Relaxed structures: TaWN2

One point defect at a time was put into TaWN2: Ta vacancy; W vacancy. The perfect cell has 32 atoms. Its lattice was held, and the atoms relaxed.

A neutral Ta vacancy in TaWN2 (Imm2), 32-atom cell, relaxed in PBEsol (VASP):
{"group": "Fmm2", "cell": {"a": 11.451, "b": 11.588, "c": 9.994}, "sites": [["N", "8d", 0.1235, 0, 0.5823], ["N", "8d", 0.128, 0, 0.0818], ["N", "16e", 0.1234, 0.2481, 0.0834], ["N", "16e", 0.125, 0.1248, 0.8325], ["N", "16e", 0.1299, 0.1269, 0.3342], ["Ta", "4a", 0, 0, 0.7493], ["Ta", "8c", 0, 0.2464, 0.2496], ["Ta", "16e", 0.2498, 0.1245, 0.9989], ["W", "8b", 0.25, 0.25, 0.2537], ["W", "8c", 0, 0.1233, 0.0018], ["W", "8c", 0, 0.1243, 0.4994], ["W", "8d", 0.2424, 0, 0.2502]]}

A neutral W vacancy in TaWN2 (Imm2), 32-atom cell, relaxed in PBEsol (VASP):
{"group": "Fmm2", "cell": {"a": 11.451, "b": 11.588, "c": 9.994}, "sites": [["N", "8d", 0.1239, 0, 0.3318], ["N", "8d", 0.1331, 0, 0.8282], ["N", "16e", 0.1245, 0.2491, 0.8345], ["N", "16e", 0.1249, 0.1237, 0.5838], ["N", "16e", 0.1296, 0.1284, 0.0854], ["Ta", "8b", 0.25, 0.25, 0.0017], ["Ta", "8c", 0, 0.1227, 0.7538], ["Ta", "8c", 0, 0.1246, 0.2451], ["Ta", "8d", 0.2426, 0, 0.9991], ["W", "4a", 0, 0, 0.4984], ["W", "8c", 0, 0.2477, 0.5011], ["W", "16e", 0.2497, 0.1258, 0.2497]]}
